Trigonal TiMoC from first principles

The starting structure is that of Ti2C (R-3m), with 1/2 of the Ti replaced by Mo in one ordered arrangement.

How was it computed?
PBE: plane-wave DFT (VASP), gave the structure
MACE-MPA-0: machine-learned potential, relaxed for itself

Computing times, on virtual CPUs of a shared server
Method | k-points | One run
PBE (VASP) | 13×13×13 | 60 s on 1 CPU
SCAN (VASP) | 13×13×13 | 2.6 min on 2 CPUs
MACE-MPA-0 | n/a | under 1 s on 1 CPU
One run is the wall time to compute the 3-atom cell from scratch, at fixed geometry with those k-points, plus any analysis of its bands, orbitals and charges, which differs between methods.

The formation energy's elemental references include diamond-cubic C. The plasma energy is the unscreened one, from the bands' slopes on the Fermi surface, which was sampled on a fine grid of its own, and not on the k-mesh. It is not the plasmon's energy, which is shifted by transitions between bands. Among metals that have been measured, Drude fits to optical data mostly come within 10% of such values for simple and noble metals. They are up to about 40% lower for transition metals and their compounds, and lower still for strongly correlated ones. The mean over directions is a root mean square. The product ρλ of resistivity and mean free path follows from the Fermi surface alone, which was sampled on a fine grid of its own, and not on the k-mesh. It assumes one mean free path λ for all electrons, and gives neither ρ nor λ by itself. The smaller it is, the less resistivity a thin film's or wire's surfaces add. As a guide to real films it is rough: among metals that have been measured, fits to resistivity against thickness match it for some, and are larger for most, at times tenfold. The mean over directions is a harmonic one.

What does the calculation predict?
Property | PBE | MACE-MPA-0
Formation energy (eV/atom) | −0.444 | −0.463
Volume per atom (Å³) | 12.80 | 12.49
Drude plasma energy (mean over directions), in eV | 3.31 | n/a
Resistivity times mean free path, ρλ (mean over directions), in 10⁻¹⁶ Ω m² | 13.7 | n/a

It has no band gap in PBE, and the states at the Fermi level are mainly Mo d and Ti d.

What is known of its stability?
At 0 K, PBE finds it unstable against strain.

Where are the atoms?
The crystal is trigonal (R3m). Its primitive cell in POSCAR format:
TiMoC
1.0
1.5252 2.6417 0
-1.5252 2.6417 0
0 -1.7611 4.7665
C Ti Mo
1 1 1
Direct
0.4996 0.4996 0.4989
0.2479 0.2479 0.7438
0.7524 0.7524 0.2573